Relaxed structures: AlBN2

A uniaxial stress strained AlBN2 along [1-100]. Positive strain is tensile. The atoms and the rest of the lattice relaxed, so that the only stress is the imposed one.

AlBN2 (P3m1), relaxed in PBE+D4 (CP2K):
{"group": "P3m1", "cell": {"a": 2.853, "c": 4.674}, "sites": [["Al", "1c", "2/3", "1/3", 0.5043], ["B", "1a", 0, 0, 0.9862], ["N", "1a", 0, 0, 0.6592], ["N", "1c", "2/3", "1/3", 0.1003]]}

AlBN2 (P3m1), -0.75% uniaxial strain along [1-100], relaxed in PBEsol (Quantum ESPRESSO):
{"group": "Cm", "cell": {"a": 4.9, "b": 2.858, "c": 4.668, "beta": 90.13}, "sites": [["Al", "2a", 0.1663, 0.5, 0.4961], ["B", "2a", 0.4989, 0.5, 0.0139], ["N", "2a", 0.001, 0, 0.3392], ["N", "2a", 0.1671, 0.5, 0.9008]]}

AlBN2 (P3m1), -0.75% uniaxial strain along [1-100], relaxed in PBE (VASP):
{"group": "Cm", "cell": {"a": 4.933, "b": 2.878, "c": 4.685, "beta": 90.15}, "sites": [["Al", "2a", 0.1664, 0.5, 0.4953], ["B", "2a", 0.4987, 0.5, 0.0146], ["N", "2a", 0.001, 0, 0.3396], ["N", "2a", 0.1673, 0.5, 0.9004]]}

AlBN2 (P3m1), -0.75% uniaxial strain along [1-100], relaxed in PBE+D4 (CP2K):
{"group": "Cm", "cell": {"a": 4.905, "b": 2.861, "c": 4.676, "beta": 90.14}, "sites": [["Al", "2a", 0.1663, 0.5, 0.496], ["B", "2a", 0.4988, 0.5, 0.0138], ["N", "2a", 0.0009, 0, 0.3406], ["N", "2a", 0.1672, 0.5, 0.8997]]}

AlBN2 (P3m1), -1.5% uniaxial strain along [1-100], relaxed in PBEsol (Quantum ESPRESSO):
{"group": "Cm", "cell": {"a": 4.863, "b": 2.866, "c": 4.672, "beta": 90.24}, "sites": [["Al", "2a", 0.166, 0.5, 0.4965], ["B", "2a", 0.4981, 0.5, 0.0139], ["N", "2a", 0.002, 0, 0.3389], ["N", "2a", 0.1672, 0.5, 0.9008]]}

AlBN2 (P3m1), -1.5% uniaxial strain along [1-100], relaxed in PBE (VASP):
{"group": "Cm", "cell": {"a": 4.896, "b": 2.886, "c": 4.689, "beta": 90.29}, "sites": [["Al", "2a", 0.1661, 0.5, 0.4957], ["B", "2a", 0.4976, 0.5, 0.0146], ["N", "2a", 0.002, 0, 0.3393], ["N", "2a", 0.1676, 0.5, 0.9004]]}

AlBN2 (P3m1), -1.5% uniaxial strain along [1-100], relaxed in PBE+D4 (CP2K):
{"group": "Cm", "cell": {"a": 4.868, "b": 2.868, "c": 4.678, "beta": 90.26}, "sites": [["Al", "2a", 0.166, 0.5, 0.4963], ["B", "2a", 0.4979, 0.5, 0.0137], ["N", "2a", 0.0019, 0, 0.3403], ["N", "2a", 0.1675, 0.5, 0.8997]]}

AlBN2 (P3m1), -2.25% uniaxial strain along [1-100], relaxed in PBEsol (Quantum ESPRESSO):
{"group": "Cm", "cell": {"a": 4.826, "b": 2.874, "c": 4.675, "beta": 90.38}, "sites": [["Al", "2a", 0.1657, 0.5, 0.4968], ["B", "2a", 0.4973, 0.5, 0.0139], ["N", "2a", 0.0032, 0, 0.3386], ["N", "2a", 0.1672, 0.5, 0.9008]]}

AlBN2 (P3m1), -2.25% uniaxial strain along [1-100], relaxed in PBE (VASP):
{"group": "Cm", "cell": {"a": 4.858, "b": 2.895, "c": 4.692, "beta": 90.43}, "sites": [["Al", "2a", 0.1658, 0.5, 0.496], ["B", "2a", 0.4967, 0.5, 0.0145], ["N", "2a", 0.0031, 0, 0.3391], ["N", "2a", 0.1677, 0.5, 0.9004]]}

AlBN2 (P3m1), -2.25% uniaxial strain along [1-100], relaxed in PBE+D4 (CP2K):
{"group": "Cm", "cell": {"a": 4.83, "b": 2.875, "c": 4.68, "beta": 90.38}, "sites": [["Al", "2a", 0.1657, 0.5, 0.4966], ["B", "2a", 0.4971, 0.5, 0.0137], ["N", "2a", 0.003, 0, 0.3401], ["N", "2a", 0.1675, 0.5, 0.8997]]}

AlBN2 (P3m1), -2.25% uniaxial strain along [1-100], other dimensions held, relaxed in PBEsol (Quantum ESPRESSO):
{"group": "Cm", "cell": {"a": 4.826, "b": 2.85, "c": 4.664, "beta": 90.0}, "sites": [["Al", "2a", 0.1651, 0.5, 0.5027], ["B", "2a", 0.4985, 0.5, 0.9865], ["N", "2a", 0.0021, 0, 0.6616], ["N", "2a", 0.1676, 0.5, 0.0992]]}

AlBN2 (P3m1), -2.25% uniaxial strain along [1-100], other dimensions held, relaxed in PBE (VASP):
{"group": "Cm", "cell": {"a": 4.858, "b": 2.87, "c": 4.682, "beta": 90.0}, "sites": [["Al", "2a", 0.1651, 0.5, 0.5035], ["B", "2a", 0.4982, 0.5, 0.9858], ["N", "2a", 0.002, 0, 0.6612], ["N", "2a", 0.168, 0.5, 0.0995]]}

AlBN2 (P3m1), -2.25% uniaxial strain along [1-100], other dimensions held, relaxed in PBE+D4 (CP2K):
{"group": "Cm", "cell": {"a": 4.83, "b": 2.853, "c": 4.673, "beta": 90.0}, "sites": [["Al", "2a", 0.1652, 0.5, 0.5031], ["B", "2a", 0.4984, 0.5, 0.9865], ["N", "2a", 0.002, 0, 0.6602], ["N", "2a", 0.1677, 0.5, 0.1001]]}
